Relaxed structures: Si2C3

In Si2C3, every Si atom was replaced by Ge or Sn. Each began in the structure of Si2C3, and the atoms and the lattice relaxed within its symmetry.

Si2C3 (C2/m), relaxed in HSE06 (VASP):
{"group": "C2/m", "cell": {"a": 15.567, "b": 2.996, "c": 4.373, "beta": 106.16}, "sites": [["C", "4i", 0.0494, 0.5, 0.6371], ["C", "4i", 0.1532, 0.5, 0.5777], ["C", "4i", 0.2399, 0.5, 0.8802], ["Si", "4i", 0.0539, 0, 0.8823], ["Si", "4i", 0.1654, 0, 0.3253]]}

Ge2C3 (C2/m), unstable to distortion according to a learned potential, relaxed in HSE06 (VASP):
{"group": "C2/m", "cell": {"a": 15.753, "b": 3.113, "c": 4.549, "beta": 106.24}, "sites": [["C", "4i", 0.0488, 0.5, 0.4651], ["C", "4i", 0.15, 0.5, 0.7143], ["C", "4i", 0.2377, 0.5, 0.5962], ["Ge", "4i", 0.0543, 0, 0.2249], ["Ge", "4i", 0.1667, 0, 0.0003]]}

Ge2C3 (C2/m), held on the lattice of Si2C3, relaxed in HSE06 (VASP):
{"group": "C2/m", "cell": {"a": 15.566, "b": 2.997, "c": 4.373, "beta": 106.16}, "sites": [["C", "4i", 0.0487, 0.5, 0.6287], ["C", "4i", 0.1506, 0.5, 0.5874], ["C", "4i", 0.2377, 0.5, 0.8848], ["Ge", "4i", 0.0551, 0, 0.8872], ["Ge", "4i", 0.1676, 0, 0.3324]]}
